Relaxed structures: Cd2SnS2Se

Films of Cd2SnS2Se with (11-20) faces were cut to different thicknesses. Each has the bulk's composition, and bare surfaces. The in-plane lattice was held at the bulk's, and all atoms relaxed.

Cd2SnS2Se (P3m1), relaxed in PBEsol:
{"group": "P3m1", "cell": {"a": 3.96, "c": 9.651}, "sites": [["Cd", "1b", "1/3", "2/3", 0.6618], ["Cd", "1c", "2/3", "1/3", 0.3508], ["S", "1a", 0, 0, 0.5029], ["S", "1c", "2/3", "1/3", 0.8128], ["Se", "1b", "1/3", "2/3", 0.1801], ["Sn", "1a", 0, 0, 0.9916]]}

Cd2SnS2Se (P3m1), relaxed in r2SCAN+D3(BJ):
{"group": "P3m1", "cell": {"a": 3.975, "c": 9.717}, "sites": [["Cd", "1b", "1/3", "2/3", 0.6618], ["Cd", "1c", "2/3", "1/3", 0.3504], ["S", "1a", 0, 0, 0.5028], ["S", "1c", "2/3", "1/3", 0.8131], ["Se", "1b", "1/3", "2/3", 0.1798], ["Sn", "1a", 0, 0, 0.992]]}

The (11-20) surface of Cd2SnS2Se (P3m1), 4.0 Å film, relaxed in r2SCAN:
12
Lattice="9.7813 0 0 0 6.9231 0 0 0 14.9757" pbc="T T F"
S 4.497 2.953 6.061
Se 8.186 0.694 6.383
Sn 0.15 3.785 6.492
S 1.541 6.077 6.644
Cd 6.682 2.691 7.072
Cd 3.397 1.108 7.351
Cd 3.397 4.57 7.625
Cd 6.682 6.152 7.903
S 1.541 2.615 8.332
Sn 0.15 0.323 8.484
Se 8.186 4.156 8.592
S 4.497 6.415 8.914

The (11-20) surface of Cd2SnS2Se (P3m1), 4.0 Å film, relaxed in PBEsol:
12
Lattice="9.6484 0 0 0 6.859 0 0 0 14.9757" pbc="T T F"
S 4.416 2.887 6.058
Se 8.096 0.748 6.381
Sn 0.17 3.678 6.516
S 1.53 6.029 6.557
Cd 6.581 2.721 7.096
Cd 3.328 1.085 7.385
Cd 3.328 4.514 7.591
Cd 6.581 6.15 7.88
S 1.53 2.599 8.419
Sn 0.17 0.248 8.459
Se 8.096 4.178 8.595
S 4.416 6.317 8.917

The (11-20) surface of Cd2SnS2Se (P3m1), 4.0 Å film, relaxed in r2SCAN+D3(BJ):
12
Lattice="9.7174 0 0 0 6.8855 0 0 0 14.9757" pbc="T T F"
S 4.458 2.95 6.037
Se 8.131 0.678 6.376
Sn 0.153 3.755 6.491
S 1.539 6.053 6.628
Cd 6.631 2.674 7.064
Cd 3.381 1.105 7.339
Cd 3.381 4.547 7.637
Cd 6.631 6.117 7.912
S 1.539 2.61 8.348
Sn 0.153 0.312 8.484
Se 8.131 4.121 8.599
S 4.458 6.392 8.938

The (11-20) surface of Cd2SnS2Se (P3m1), 5.9 Å film, relaxed in r2SCAN:
18
Lattice="9.7813 0 0 0 6.9231 0 0 0 16.9513" pbc="T T F"
Sn 0.338 3.59 6.318
Se 8.028 0.762 6.548
S 4.938 3.598 6.629
Cd 3.265 1.505 6.662
S 1.588 5.819 6.731
Cd 6.419 5.634 6.764
S 4.699 0.16 8.476
S 1.374 2.216 8.476
Cd 6.441 2.2 8.476
Se 8.388 4.325 8.476
Cd 3.38 4.777 8.476
Sn 9.71 6.815 8.476
Cd 6.419 5.634 10.187
S 1.588 5.819 10.221
Cd 3.265 1.505 10.29
S 4.938 3.598 10.322
Se 8.028 0.762 10.403
Sn 0.338 3.59 10.633

The (11-20) surface of Cd2SnS2Se (P3m1), 5.9 Å film, relaxed in PBEsol:
18
Lattice="9.6484 0 0 0 6.859 0 0 0 16.9513" pbc="T T F"
Sn 0.318 3.55 6.326
Se 7.921 0.805 6.553
S 4.854 3.532 6.64
Cd 3.202 1.424 6.687
S 1.6 5.809 6.728
Cd 6.336 5.578 6.779
S 4.661 0.121 8.476
S 1.373 2.241 8.476
Cd 6.339 2.182 8.476
Se 8.271 4.31 8.476
Cd 3.32 4.698 8.476
Sn 9.588 6.783 8.476
Cd 6.336 5.578 10.173
S 1.6 5.809 10.223
Cd 3.202 1.424 10.265
S 4.854 3.532 10.311
Se 7.921 0.805 10.398
Sn 0.318 3.55 10.626

The (11-20) surface of Cd2SnS2Se (P3m1), 5.9 Å film, relaxed in r2SCAN+D3(BJ):
18
Lattice="9.7174 0 0 0 6.8855 0 0 0 16.9513" pbc="T T F"
Sn 0.332 3.59 6.301
Se 7.976 0.78 6.544
S 4.891 3.552 6.62
Cd 3.233 1.438 6.663
S 1.594 5.825 6.729
Cd 6.377 5.594 6.757
S 4.689 0.127 8.476
S 1.378 2.243 8.476
Cd 6.391 2.19 8.476
Se 8.334 4.322 8.476
Cd 3.354 4.718 8.476
Sn 9.647 6.81 8.476
Cd 6.377 5.594 10.194
S 1.594 5.825 10.222
Cd 3.233 1.438 10.289
S 4.891 3.552 10.332
Se 7.976 0.78 10.407
Sn 0.332 3.59 10.65

The (11-20) surface of Cd2SnS2Se (P3m1), 7.9 Å film, relaxed in r2SCAN:
24
Lattice="9.7813 0 0 0 6.9231 0 0 0 18.927" pbc="T T F"
Se 7.927 0.619 5.92
Sn 0.277 3.778 6.279
S 4.788 3.505 6.367
S 1.845 5.923 6.632
Cd 6.326 5.607 6.737
Cd 3.295 1.3 6.965
Cd 6.572 2.142 7.591
Sn 9.665 0.064 8.062
S 1.526 2.573 8.197
Se 8.145 4.324 8.196
Cd 3.443 4.63 8.282
S 4.88 0.151 8.552
S 4.88 3.613 10.375
Cd 3.443 1.168 10.645
Se 8.145 0.862 10.732
S 1.526 6.034 10.73
Sn 9.665 3.526 10.865
Cd 6.572 5.604 11.336
Cd 3.295 4.762 11.962
Cd 6.326 2.145 12.19
S 1.845 2.461 12.295
S 4.788 0.044 12.56
Sn 0.277 0.317 12.648
Se 7.927 4.08 13.007

The (11-20) surface of Cd2SnS2Se (P3m1), 7.9 Å film, relaxed in PBEsol:
24
Lattice="9.6484 0 0 0 6.859 0 0 0 18.927" pbc="T T F"
Se 7.851 0.69 6.106
Sn 0.136 3.759 6.402
S 4.848 3.395 6.49
S 1.842 5.819 6.601
Cd 6.235 5.589 6.802
Cd 3.252 1.287 6.969
Cd 6.524 2.088 7.942
Sn 9.62 0.053 8.157
S 1.48 2.542 8.227
Cd 3.389 4.565 8.25
Se 7.961 4.406 8.429
S 4.753 0.101 8.6
S 4.753 3.531 10.327
Se 7.961 0.977 10.498
Cd 3.389 1.136 10.677
S 1.48 5.972 10.7
Sn 9.62 3.482 10.77
Cd 6.524 5.518 10.986
Cd 3.252 4.716 11.958
Cd 6.235 2.159 12.125
S 1.842 2.39 12.326
S 4.848 6.824 12.437
Sn 0.136 0.33 12.525
Se 7.851 4.12 12.821

The (11-20) surface of Cd2SnS2Se (P3m1), 7.9 Å film, relaxed in r2SCAN+D3(BJ):
24
Lattice="9.7174 0 0 0 6.8855 0 0 0 18.927" pbc="T T F"
Se 7.869 0.684 6.054
Sn 0.211 3.761 6.327
S 4.827 3.431 6.431
S 1.843 5.877 6.589
Cd 6.279 5.588 6.767
Cd 3.295 1.282 6.948
Cd 6.535 2.118 7.867
Sn 9.652 0.069 8.109
S 1.517 2.552 8.197
Se 8.064 4.374 8.32
Cd 3.402 4.594 8.26
S 4.811 0.099 8.598
S 4.811 3.541 10.329
Se 8.064 0.931 10.607
Cd 3.402 1.151 10.667
S 1.517 5.994 10.73
Sn 9.652 3.512 10.819
Cd 6.535 5.561 11.06
Cd 3.295 4.724 11.979
Cd 6.279 2.145 12.16
S 1.843 2.434 12.338
S 4.827 6.873 12.496
Sn 0.211 0.319 12.6
Se 7.869 4.127 12.873

The (11-20) surface of Cd2SnS2Se (P3m1), 9.9 Å film, relaxed in r2SCAN:
30
Lattice="9.7813 0 0 0 6.9231 0 0 0 20.9027" pbc="T T F"
Se 7.88 0.57 6.033
Sn 0.152 4.082 6.092
S 4.96 3.399 6.647
Cd 6.339 5.517 6.636
S 1.857 5.935 6.588
Cd 3.408 1.28 6.896
S 1.411 2.564 7.712
Cd 6.665 2.03 8.005
Sn 9.766 0.139 8.164
Se 8.255 4.467 8.476
Cd 3.256 4.602 8.466
S 4.884 6.819 8.48
Cd 3.438 0.976 10.451
Se 7.767 1.397 10.451
S 4.283 3.327 10.451
Sn 0.218 3.483 10.451
Cd 6.728 5.859 10.451
S 1.727 5.995 10.451
Se 8.255 4.467 12.427
Cd 3.256 4.602 12.437
S 4.884 6.819 12.422
Sn 9.766 0.139 12.739
Cd 6.665 2.03 12.898
S 1.411 2.564 13.19
Cd 3.408 1.28 14.006
S 4.96 3.399 14.255
Cd 6.339 5.517 14.266
S 1.857 5.935 14.314
Sn 0.152 4.082 14.811
Se 7.88 0.57 14.87

The (11-20) surface of Cd2SnS2Se (P3m1), 9.9 Å film, relaxed in PBEsol:
30
Lattice="9.6484 0 0 0 6.859 0 0 0 20.9027" pbc="T T F"
Se 7.81 0.507 6.026
Sn 0.068 4.1 6.148
S 4.905 3.33 6.681
Cd 6.243 5.45 6.662
S 1.873 5.873 6.653
Cd 3.306 1.267 6.95
S 1.338 2.564 7.785
Cd 6.628 1.966 7.977
Sn 9.633 0.124 8.276
Cd 3.239 4.555 8.44
Se 8.114 4.416 8.517
S 4.837 6.785 8.51
Cd 3.418 1.019 10.451
Se 7.714 1.368 10.451
Sn 0.296 3.449 10.451
S 4.223 3.374 10.451
Cd 6.583 5.779 10.451
S 1.677 6.025 10.451
Se 8.114 4.416 12.385
S 4.837 6.785 12.393
Cd 3.239 4.555 12.462
Sn 9.633 0.124 12.627
Cd 6.628 1.966 12.926
S 1.338 2.564 13.118
Cd 3.306 1.267 13.953
S 4.905 3.33 14.222
Cd 6.243 5.45 14.241
S 1.873 5.873 14.25
Sn 0.068 4.1 14.755
Se 7.81 0.507 14.877

The (11-20) surface of Cd2SnS2Se (P3m1), 9.9 Å film, relaxed in r2SCAN+D3(BJ):
30
Lattice="9.7174 0 0 0 6.8855 0 0 0 20.9027" pbc="T T F"
Se 7.863 0.547 6.001
Sn 0.169 3.997 6.134
S 4.909 3.397 6.649
Cd 6.29 5.498 6.602
S 1.841 5.902 6.604
Cd 3.371 1.277 6.872
S 1.437 2.557 7.821
Cd 6.658 2.003 7.94
Sn 9.716 0.098 8.244
Se 8.17 4.43 8.476
Cd 3.221 4.643 8.48
S 4.881 6.848 8.473
Cd 3.533 1.12 10.451
Se 7.671 1.288 10.451
Sn 0.017 3.229 10.451
S 4.423 3.516 10.451
Cd 6.434 5.563 10.451
S 1.771 6.173 10.451
Se 8.17 4.43 12.426
Cd 3.221 4.643 12.423
S 4.881 6.848 12.43
Sn 9.716 0.098 12.659
Cd 6.658 2.003 12.963
S 1.437 2.557 13.082
Cd 3.371 1.277 14.03
S 4.909 3.397 14.254
Cd 6.29 5.498 14.301
S 1.841 5.902 14.299
Sn 0.169 3.997 14.769
Se 7.863 0.547 14.901
